Relaxed structures: Sb2Te3

The crystal structure of Sb2Te3 was changed from Pnma to C2/c or Immm. The composition was held, and the atoms and the lattice relaxed within each structure's symmetry.

Sb2Te3 (Pnma), relaxed in r2SCAN+D3(BJ) (VASP):
{"group": "Pnma", "cell": {"a": 13.005, "b": 4.24, "c": 12.156}, "sites": [["Sb", "4c", 0.0274, 0.25, 0.3319], ["Sb", "4c", 0.1404, 0.75, 0.0425], ["Te", "4c", 0.0567, 0.25, 0.8619], ["Te", "4c", 0.1304, 0.75, 0.4531], ["Te", "4c", 0.2133, 0.25, 0.1973]]}

Sb2Te3 (C2/c), unstable to distortion according to a learned potential, relaxed in r2SCAN+D3(BJ) (VASP):
{"group": "C2/c", "cell": {"a": 10.058, "b": 8.465, "c": 7.585, "beta": 104.31}, "sites": [["Sb", "8f", 0.201, 0.3796, 0.6308], ["Te", "4e", 0, 0.3956, 0.25], ["Te", "8f", 0.1274, 0.1136, 0.9827]]}

Sb2Te3 (Immm), relaxed in r2SCAN+D3(BJ) (VASP):
{"group": "Immm", "cell": {"a": 4.384, "b": 6.278, "c": 22.499}, "sites": [["Sb", "4j", 0, 0.5, 0.0999], ["Sb", "4j", 0, 0.5, 0.3011], ["Te", "2b", 0, 0.5, 0.5], ["Te", "2c", 0, 0, 0.5], ["Te", "4i", 0, 0, 0.1061], ["Te", "4i", 0, 0, 0.3026]]}
